Hexagonal NaInF4 from first principles

NaInF4 was derived from NaYF4 (P-6) by replacing Y by In.

How was it computed?
We optimised the atoms and lattice with plane-wave r2SCAN in VASP, keeping the symmetry. We then ran mBJ (VASP) on the result. For comparison we relaxed it with PBEsol (VASP).

Computing times, on virtual CPUs of a shared server
Method | k-points | One run
r2SCAN (VASP) | 4×4×3 | 7.4 min on 1 CPU
PBEsol (VASP) | 4×4×3 | 2.6 min on 1 CPU
mBJ (VASP) | 4×4×3 | 4.2 min on 1 CPU
One run is the wall time to compute the 18-atom cell from scratch, at fixed geometry with those k-points, plus any analysis of its bands, orbitals and charges, which differs between methods.

Where are the atoms?
The crystal is hexagonal (P-6). Its primitive cell in fractional coordinates:
a, b, c = 5.89, 5.89, 6.643 Å; α, β, γ = 90°, 90°, 120°
F 0.9053 0.2898 0.5
F 0.8887 0.2729 0
F 0.7102 0.6156 0.5
F 0.7271 0.6158 0
F 0.0758 0.6693 0.266
F 0.0758 0.6693 0.734
F 0.3842 0.1113 0
F 0.3844 0.0947 0.5
F 0.3307 0.4065 0.266
F 0.3307 0.4065 0.734
F 0.5935 0.9242 0.266
F 0.5935 0.9242 0.734
Na 0 0 0.7641
Na 0 0 0.2359
Na 0.3333 0.6667 0
In 0.6667 0.3333 0.2471
In 0.6667 0.3333 0.7529
In 0.3333 0.6667 0.5

What does the calculation predict?
Property | Method and value
Band gap (eV) | r2SCAN gives 4.73, mBJ gives 7.15, PBEsol gives 3.74
Formation energy (eV/atom) | r2SCAN gives −2.880, PBEsol gives −2.583
Volume per atom (Å³) | r2SCAN gives 11.09, PBEsol gives 11.21
Harmonic-mean electron mass (m_e) | r2SCAN gives 0.491, mBJ gives 0.709, PBEsol gives 0.457

In r2SCAN the gap is nearly direct; the valence edge is mainly F p; the conduction edge is mainly In s.

What is known of its stability?
At 0 K, the machine-learned potential SevenNet-0 finds it unstable, with imaginary vibration at the zone centre (down to 49i cm⁻¹).